Relaxed structures: Mg7In2

Films of Mg7In2 were cut with (0001), (10-10) or (10-11) faces. Each has the bulk's composition, and bare surfaces. Indices refer to the conventional cell of the ordered crystal (P-31m). On the cubic axes of the simpler crystal in which Mg and In aren't told apart, (0001) is of the type {111}, (10-10) is of the type {110} and (10-11) is of the type {311}. The in-plane lattice was held at the bulk's, and all atoms relaxed.

Mg7In2 (P-31m), relaxed in GAM (VASP):
{"group": "P-31m", "cell": {"a": 5.52, "c": 7.804}, "sites": [["In", "2c", "1/3", "2/3", 0], ["Mg", "1a", 0, 0, 0], ["Mg", "6k", 0, 0.3315, 0.3359]]}

Mg7In2 (P-31m), relaxed in WC (SIESTA):
{"group": "P-31m", "cell": {"a": 5.517, "c": 7.785}, "sites": [["In", "2c", "1/3", "2/3", 0], ["Mg", "1a", 0, 0, 0], ["Mg", "6k", 0, 0.334, 0.3334]]}

The (0001) surface of Mg7In2 (P-31m), 7.8 Å film, relaxed in r2SCAN (VASP):
9
Lattice="5.5226 0 0 -2.7613 4.7827 0 0 0 18.1561" pbc="T T F"
Mg 3.67 0 6.47
Mg 0.926 1.604 6.47
Mg -1.835 3.178 6.47
Mg 0 0 9.078
In 2.761 1.594 9.078
In 0 3.188 9.078
Mg 1.852 0 11.686
Mg -0.926 1.604 11.686
Mg 1.835 3.178 11.686

The (0001) surface of Mg7In2 (P-31m), 7.8 Å film, relaxed in PBEsol (VASP):
9
Lattice="5.5096 0 0 -2.7548 4.7714 0 0 0 18.1561" pbc="T T F"
Mg 3.666 0 6.468
Mg 0.922 1.597 6.468
Mg -1.833 3.174 6.468
Mg 0 0 9.078
In 2.755 1.59 9.078
In 0 3.181 9.078
Mg 1.844 0 11.689
Mg -0.922 1.597 11.689
Mg 1.833 3.174 11.689

The (0001) surface of Mg7In2 (P-31m), 7.8 Å film, relaxed in GAM (VASP):
9
Lattice="5.5206 0 0 -2.7603 4.7809 0 0 0 18.1561" pbc="T T F"
Mg 3.688 0 6.452
Mg 0.917 1.587 6.452
Mg -1.844 3.194 6.452
Mg 0 0 9.078
In 2.76 1.594 9.078
In 0 3.187 9.078
Mg 1.833 0 11.704
Mg -0.917 1.587 11.704
Mg 1.844 3.194 11.704

The (0001) surface of Mg7In2 (P-31m), 7.8 Å film, relaxed in WC (SIESTA):
9
Lattice="5.5171 0 0 -2.7585 4.7779 0 0 0 18.1561" pbc="T T F"
Mg 3.674 0 6.448
Mg 0.922 1.596 6.448
Mg -1.837 3.182 6.448
Mg 0 0 9.078
In 2.759 1.593 9.078
In 0 3.185 9.078
Mg 1.843 0 11.708
Mg -0.922 1.596 11.708
Mg 1.837 3.182 11.708

The (10-10) surface of Mg7In2 (P-31m), 9.5 Å film, relaxed in r2SCAN (VASP):
18
Lattice="5.5226 0 0 0 7.7449 0 0 0 20.959" pbc="T T F"
In 0 0 6.584
Mg 1.806 2.555 6.566
Mg 3.716 5.19 6.566
Mg 4.573 2.581 8.049
Mg 0.949 5.164 8.049
Mg 2.761 0 8.092
In 0 0 9.716
Mg 1.829 2.573 9.715
Mg 3.694 5.172 9.715
In 2.761 0 11.243
Mg 4.59 2.573 11.244
Mg 0.933 5.172 11.244
Mg 0 0 12.867
Mg 1.812 2.581 12.91
Mg 3.711 5.164 12.91
In 2.761 0 14.375
Mg 4.568 2.555 14.393
Mg 0.955 5.19 14.393

The (10-10) surface of Mg7In2 (P-31m), 9.5 Å film, relaxed in PBEsol (VASP):
18
Lattice="5.5096 0 0 0 7.7561 0 0 0 20.959" pbc="T T F"
In 0 0 6.61
Mg 1.805 2.558 6.564
Mg 3.705 5.198 6.564
Mg 2.755 0 8.095
Mg 4.565 2.583 8.054
Mg 0.945 5.173 8.054
In 0 0 9.721
Mg 1.827 2.572 9.715
Mg 3.683 5.184 9.715
In 2.755 0 11.238
Mg 4.582 2.572 11.244
Mg 0.928 5.184 11.244
Mg 0 0 12.864
Mg 1.81 2.583 12.905
Mg 3.7 5.173 12.905
In 2.755 0 14.349
Mg 4.559 2.558 14.395
Mg 0.95 5.198 14.395

The (10-10) surface of Mg7In2 (P-31m), 9.5 Å film, relaxed in GAM (VASP):
18
Lattice="5.5206 0 0 0 7.802 0 0 0 20.959" pbc="T T F"
In 0 0 6.347
Mg 1.844 2.608 6.637
Mg 3.676 5.194 6.637
Mg 2.76 0 8.107
Mg 4.596 2.61 8.094
Mg 0.924 5.192 8.094
In 0 0 9.637
Mg 1.867 2.607 9.722
Mg 3.654 5.195 9.722
Mg 4.627 2.607 11.237
Mg 0.893 5.195 11.237
In 2.76 0 11.322
Mg 0 0 12.852
Mg 1.836 2.61 12.865
Mg 3.685 5.192 12.865
Mg 4.604 2.608 14.322
Mg 0.916 5.194 14.322
In 2.76 0 14.612

The (10-10) surface of Mg7In2 (P-31m), 9.5 Å film, relaxed in WC (SIESTA):
18
Lattice="5.5171 0 0 0 7.7846 0 0 0 20.959" pbc="T T F"
In 0 0 6.563
Mg 1.822 2.569 6.559
Mg 3.695 5.215 6.559
Mg 2.759 0 8.089
Mg 4.581 2.594 8.055
Mg 0.937 5.191 8.055
In 0 0 9.708
Mg 1.84 2.583 9.716
Mg 3.677 5.202 9.716
Mg 4.598 2.583 11.243
Mg 0.919 5.202 11.243
In 2.759 0 11.251
Mg 0 0 12.87
Mg 1.822 2.594 12.904
Mg 3.695 5.191 12.904
In 2.759 0 14.396
Mg 4.581 2.569 14.4
Mg 0.936 5.215 14.4

The (10-11) surface of Mg7In2 (P-31m), 8.1 Å film, relaxed in r2SCAN (VASP):
18
Lattice="9.5122 -0.0075 0 -1.599 5.2861 0 0 0 19.772" pbc="T T F"
Mg 1.154 1.05 6.825
Mg 3.952 2.86 6.81
In 6.582 4.362 6.793
Mg 6.608 1.481 7.463
Mg 2.212 5.261 7.774
Mg -0.366 3.483 7.918
Mg 8.955 0.711 9.342
Mg 2.17 2.591 9.392
In 4.699 4.327 9.433
In 4.752 1.417 10.339
Mg 7.281 3.153 10.38
Mg 0.496 5.033 10.43
Mg 0.305 2.268 11.854
Mg 7.239 0.483 11.998
Mg 2.843 4.263 12.309
Mg -1.215 4.701 12.947
In 2.869 1.382 12.979
Mg 5.499 2.884 12.962

The (10-11) surface of Mg7In2 (P-31m), 8.1 Å film, relaxed in PBEsol (VASP):
18
Lattice="9.5138 -0.0002 0 -1.5952 5.2736 0 0 0 19.772" pbc="T T F"
Mg 1.13 1.083 6.764
Mg 3.911 2.893 6.77
In 6.537 4.409 6.805
Mg 6.555 1.539 7.519
Mg 3.789 0.005 7.77
Mg -0.388 3.499 7.883
Mg 8.961 0.737 9.33
Mg 2.162 2.58 9.374
In 4.698 4.315 9.422
In 4.759 1.424 10.35
Mg 7.295 3.158 10.398
Mg 0.496 5.002 10.442
Mg 0.331 2.24 11.889
Mg 7.264 0.46 12.002
Mg 2.902 4.2 12.253
In 2.92 1.33 12.967
Mg 5.546 2.846 13.002
Mg -1.187 4.656 13.008

The (10-11) surface of Mg7In2 (P-31m), 8.1 Å film, relaxed in GAM (VASP):
18
Lattice="9.5577 0.0073 0 -1.5984 5.2841 0 0 0 19.772" pbc="T T F"
In 6.428 4.642 6.462
Mg 1.154 1.151 6.8
Mg 3.811 2.845 6.766
Mg 6.468 1.771 7.766
Mg 2.193 5.282 7.768
Mg -0.481 3.555 7.859
Mg 9.008 0.747 9.311
Mg 2.091 2.599 9.334
In 4.805 4.331 9.318
Mg 7.414 3.16 10.438
In 4.7 1.428 10.454
Mg 0.497 5.012 10.461
Mg 0.429 2.196 11.913
Mg 7.312 0.477 12.004
Mg 3.037 3.988 12.006
Mg 5.694 2.914 13.006
Mg -1.206 4.601 12.972
In 3.077 1.117 13.31

The (10-11) surface of Mg7In2 (P-31m), 8.1 Å film, relaxed in WC (SIESTA):
18
Lattice="9.5415 0.0042 0 -1.5974 5.2808 0 0 0 19.772" pbc="T T F"
Mg 1.117 1.11 6.737
Mg 3.888 2.895 6.727
In 6.509 4.484 6.708
Mg 6.536 1.616 7.593
Mg 3.782 0.015 7.765
Mg -0.433 3.525 7.887
Mg 8.987 0.741 9.322
Mg 2.15 2.587 9.338
In 4.729 4.321 9.395
In 4.758 1.431 10.377
Mg 7.337 3.165 10.434
Mg 0.501 5.011 10.45
Mg 0.379 2.222 11.885
Mg 7.302 0.456 12.007
Mg 2.951 4.136 12.179
Mg 5.599 2.857 13.045
Mg -1.172 4.638 13.035
In 2.978 1.268 13.064
